Computed properties of Sc3GaAl3Ge2 (P-62m)

This crystal was modelled from Sc3ZnAl3Ge2 (P-62m) by replacing Zn by Ga.

Method
Structure relaxed by r2SCAN in our DFT code. Relaxed separately: PBEsol (our DFT code) and the machine-learned potential PET-OMAD-S.

Computing times, on virtual CPUs of a shared AMD EPYC server
Method | k-points | One run
r2SCAN (our DFT code) | 5×5×8 | 35 s on 1 CPU
PBEsol (our DFT code) | 5×5×8 | 22 s on 1 CPU
TASK (VASP) | 5×5×8 | not given
LAK (VASP) | 5×5×8 | not given
HSE06 (our DFT code) | 5×5×8 | 2.5 min on 4 CPUs
PET-OMAD-S | n/a | under 1 s on 1 CPU
One run is the wall time to compute the 9-atom cell from scratch, at fixed geometry with those k-points, plus any analysis of its bands, orbitals and charges, which differs between methods.

The resistivity is only the part that phonons cause in a perfect, ordered crystal, by the Boltzmann equation with harmonic phonons and no thermal expansion. In tests, half of 74 compounds measured 1.1 to 2 times r2SCAN's value, or 1.2 to 2.1 times PBEsol's, in part from their defects. A quarter measured more, carbides often several times as much, and a few about a third less than was computed. The mean over directions is the inverse of the mean conductivity, and is near a polycrystal's value.

Structure
The crystal is hexagonal (P-62m). Its primitive cell in POSCAR format:
Sc3GaAl3Ge2
1.0
6.8603 0 0
-3.4302 5.9412 0
0 0 3.9201
Al Sc Ga Ge
3 3 1 2
Direct
0 0.255 0.5
0.255 0 0.5
0.745 0.745 0.5
0 0.6071 0
0.6071 0 0
0.3929 0.3929 0
0 0 0
0.6667 0.3333 0.5
0.3333 0.6667 0.5

Properties
Property | r2SCAN | PBEsol | PET-OMAD-S
Formation energy (eV/atom) | −0.616 | −0.609 | −0.603
Volume per atom (Å³) | 17.75 | 17.46 | 17.55
Resistivity from phonons at 300 K (mean over directions), in μΩ cm | 49.3 | 48.3 | n/a
Bulk modulus (GPa) | n/a | 93 | 86

It has no band gap in r2SCAN, and the states at the Fermi level are mainly Sc d. It has none in HSE06 either.

Stability
At 0 K, r2SCAN finds no imaginary vibration in a supercell of 108 atoms.